Relaxed structures: HfO2

A uniaxial stress strained HfO2 along [110]. Positive strain is tensile. The atoms and the rest of the lattice relaxed, so that the only stress is the imposed one.

HfO2 (P42/nmc), relaxed in HSE06 (VASP):
{"group": "P4_2/nmc", "origin": 2, "cell": {"a": 3.556, "c": 5.152}, "sites": [["Hf", "2a", 0.25, 0.75, 0.25], ["O", "4d", 0.25, 0.25, 0.4492]]}

HfO2 (P42/nmc), -1.6% uniaxial strain along [110], relaxed in HSE06 (VASP):
{"group": "Ccce", "origin": 2, "cell": {"a": 4.948, "b": 5.048, "c": 5.166}, "sites": [["Hf", "4a", 0, 0.25, 0.25], ["O", "8h", 0.25, 0, 0.0503]]}

HfO2 (P42/nmc), -1.6% uniaxial strain along [110], relaxed in PBEsol (VASP):
{"group": "Ccce", "origin": 2, "cell": {"a": 4.943, "b": 5.044, "c": 5.147}, "sites": [["Hf", "4a", 0, 0.25, 0.25], ["O", "8h", 0.25, 0, 0.0472]]}

HfO2 (P42/nmc), -1.6% uniaxial strain along [110], relaxed in r2SCAN (VASP):
{"group": "Ccce", "origin": 2, "cell": {"a": 4.956, "b": 5.056, "c": 5.189}, "sites": [["Hf", "4a", 0, 0.25, 0.25], ["O", "8h", 0.25, 0, 0.0528]]}

HfO2 (P42/nmc), -0.8% uniaxial strain along [110], relaxed in HSE06 (VASP):
{"group": "Ccce", "origin": 2, "cell": {"a": 4.989, "b": 5.038, "c": 5.158}, "sites": [["Hf", "4a", 0, 0.25, 0.25], ["O", "8h", 0.25, 0, 0.0504]]}

HfO2 (P42/nmc), -0.8% uniaxial strain along [110], relaxed in PBEsol (VASP):
{"group": "Ccce", "origin": 2, "cell": {"a": 4.983, "b": 5.033, "c": 5.138}, "sites": [["Hf", "4a", 0, 0.25, 0.25], ["O", "8h", 0.25, 0, 0.0473]]}

HfO2 (P42/nmc), -0.8% uniaxial strain along [110], relaxed in r2SCAN (VASP):
{"group": "Ccce", "origin": 2, "cell": {"a": 4.996, "b": 5.046, "c": 5.181}, "sites": [["Hf", "4a", 0, 0.25, 0.25], ["O", "8h", 0.25, 0, 0.0529]]}

HfO2 (P42/nmc), +0.8% uniaxial strain along [110], relaxed in HSE06 (VASP):
{"group": "Ccce", "origin": 2, "cell": {"a": 5.019, "b": 5.069, "c": 5.146}, "sites": [["Hf", "4a", 0, 0.25, 0.25], ["O", "8h", 0.25, 0, 0.4487]]}

HfO2 (P42/nmc), +0.8% uniaxial strain along [110], relaxed in PBEsol (VASP):
{"group": "Ccce", "origin": 2, "cell": {"a": 5.014, "b": 5.064, "c": 5.125}, "sites": [["Hf", "4a", 0, 0.25, 0.25], ["O", "8h", 0.25, 0, 0.4519]]}

HfO2 (P42/nmc), +0.8% uniaxial strain along [110], relaxed in r2SCAN (VASP):
{"group": "Ccce", "origin": 2, "cell": {"a": 5.026, "b": 5.076, "c": 5.167}, "sites": [["Hf", "4a", 0, 0.25, 0.25], ["O", "8h", 0.25, 0, 0.4464]]}

HfO2 (P42/nmc), +1.6% uniaxial strain along [110], relaxed in HSE06 (VASP):
{"group": "Ccce", "origin": 2, "cell": {"a": 5.01, "b": 5.109, "c": 5.142}, "sites": [["Hf", "4a", 0, 0.25, 0.25], ["O", "8h", 0.25, 0, 0.448]]}

HfO2 (P42/nmc), +1.6% uniaxial strain along [110], relaxed in PBEsol (VASP):
{"group": "Ccce", "origin": 2, "cell": {"a": 5.005, "b": 5.104, "c": 5.12}, "sites": [["Hf", "4a", 0, 0.25, 0.25], ["O", "8h", 0.25, 0, 0.4512]]}

HfO2 (P42/nmc), +1.6% uniaxial strain along [110], relaxed in r2SCAN (VASP):
{"group": "Ccce", "origin": 2, "cell": {"a": 5.017, "b": 5.117, "c": 5.162}, "sites": [["Hf", "4a", 0, 0.25, 0.25], ["O", "8h", 0.25, 0, 0.4458]]}

HfO2 (P42/nmc), +1.6% uniaxial strain along [110], other dimensions held, relaxed in HSE06 (VASP):
{"group": "Ccce", "origin": 2, "cell": {"a": 5.029, "b": 5.109, "c": 5.152}, "sites": [["Hf", "4a", 0, 0.25, 0.25], ["O", "8h", 0.25, 0, 0.4469]]}

HfO2 (P42/nmc), +1.6% uniaxial strain along [110], other dimensions held, relaxed in PBEsol (VASP):
{"group": "Ccce", "origin": 2, "cell": {"a": 5.023, "b": 5.104, "c": 5.131}, "sites": [["Hf", "4a", 0, 0.25, 0.25], ["O", "8h", 0.25, 0, 0.4501]]}

HfO2 (P42/nmc), +1.6% uniaxial strain along [110], other dimensions held, relaxed in r2SCAN (VASP):
{"group": "Ccce", "origin": 2, "cell": {"a": 5.036, "b": 5.117, "c": 5.173}, "sites": [["Hf", "4a", 0, 0.25, 0.25], ["O", "8h", 0.25, 0, 0.4447]]}
